Relaxed structures from a DFT study of P on Se's site in ZnSe (F-43m)

They can include metastable forms and reference structures, such as a clean host or a free molecule. Learned potentials proposed many of the starting structures, and made any amorphous part.

A periodic cell (PSe26Zn27, charge +1, net moment 2 μB), relaxed in DD-RSH-CAM:
54
Lattice="-8.4998 0 8.4998 0 8.4998 8.4998 -8.4998 8.4998 0" pbc="T T T"
Zn -5.674 5.696 0.021
Zn -8.475 5.695 2.821
Zn -2.835 5.669 2.844
Zn -0.068 2.86 2.873
Se -4.246 4.234 4.249
Se -7.057 7.097 4.248
Se -9.913 9.86 4.252
Zn -2.828 2.86 5.668
Zn -11.332 5.671 5.664
Zn -5.652 5.667 5.663
Zn -0.004 5.669 5.674
Zn -8.47 8.478 5.697
Zn -2.826 8.461 5.67
Zn -5.657 11.336 5.697
Se -7.098 4.234 7.076
Se -9.913 7.07 7.087
Se -4.25 7.067 7.098
Se -12.745 9.862 7.081
Se -7.077 9.914 7.094
Se -9.906 12.737 7.092
Zn -5.634 2.859 8.42
Zn -8.493 5.671 8.503
Zn -11.303 8.481 8.527
Zn -5.671 8.499 8.505
Zn -8.483 11.332 8.513
Zn -2.874 11.347 8.492
Zn -11.321 14.169 8.495
Se -9.914 4.231 9.9
Se -12.755 7.103 9.941
Se -7.082 7.071 9.915
P -15.549 9.841 9.947
Se -9.903 9.914 9.918
Se -4.258 9.915 9.914
Se -12.764 12.711 9.919
Se -7.078 12.76 9.917
Se -9.888 15.616 9.9
Zn -5.676 5.663 11.32
Zn -8.491 8.5 11.325
Zn -2.863 8.484 11.309
Zn -11.302 11.335 11.336
Zn -5.673 11.335 11.322
Zn -14.114 8.572 11.395
Se -9.9 7.067 12.745
Se -7.082 9.914 12.738
Se -15.573 12.715 12.737
Se -9.91 12.784 12.728
Se -12.755 15.565 12.737
Se -12.7 9.946 12.798
Zn -5.684 8.483 14.13
Zn -8.506 11.348 14.118
Se -9.956 9.963 15.538
Se -12.764 12.784 15.589
Se -15.594 15.612 15.602
Zn -8.552 8.595 16.933
